Monoclinic ReMo2PtSe8 from first principles

This crystal was built from TaMo2PtSe8 (P2/m; itself made from PtSe2 by substitution) by replacing Ta by Re.

Method
Structure relaxed by r2SCAN+rVV10 in the program VASP. Also run on that structure: SOGGA (VASP). Relaxed separately: rev-vdW-DF2 (VASP).

Computing times, on virtual CPUs of a shared Intel Xeon server
Method | k-points | One run
r2SCAN+rVV10 (VASP) | 6×10×3 | 5.1 min on 16 CPUs
rev-vdW-DF2 (VASP) | 6×10×3 | 3.6 min on 12 CPUs
SOGGA (VASP) | 6×10×3 | 7.4 min on 2 CPUs
One run is the wall time to compute the 12-atom cell from scratch, at fixed geometry with those k-points, plus any analysis of its bands, orbitals and charges, which differs between methods.

A machine-learned potential finds that this structure, once disturbed, distorts and gains at least 126 meV per atom. SOGGA is a GGA for solids, which keeps the gradient expansion to second order. The density of states is a broadened average over interpolated bands, and can be 20% or more from the value at the Fermi level itself.

Properties
Formation energy (eV/atom): r2SCAN+rVV10 gives −0.298, rev-vdW-DF2 gives −0.239
Volume per atom (Å³): r2SCAN+rVV10 gives 21.04, rev-vdW-DF2 gives 20.74
Density of states within 0.4 eV of E_F (states/eV per atom): r2SCAN+rVV10 gives 0.62, rev-vdW-DF2 gives 0.69, SOGGA gives 0.68

It has no band gap in r2SCAN+rVV10, and the states at the Fermi level are mainly Mo d, Se p and Re d. The tight-binding model GFN1-xTB disagrees on the density of states within 0.4 eV of E_F, giving 0.96 states/eV per atom.

Structure
data_ReMo2PtSe8
_symmetry_space_group_name_H-M 'P2/m'
_symmetry_Int_Tables_number 10
_cell_length_a 6.208
_cell_length_b 3.435
_cell_length_c 11.84
_cell_angle_alpha 90
_cell_angle_beta 91.13
_cell_angle_gamma 90
loop_
_atom_site_label
_atom_site_fract_x
_atom_site_fract_y
_atom_site_fract_z
Se1 0.1689 0.5 0.3757
Se2 0.3341 0 0.133
Se3 0.8348 0.5 0.1344
Se4 0.3298 0 0.6224
Mo1 0 0 0
Mo2 0.5 0.5 0
Re1 0 0 0.5
Pt1 0.5 0.5 0.5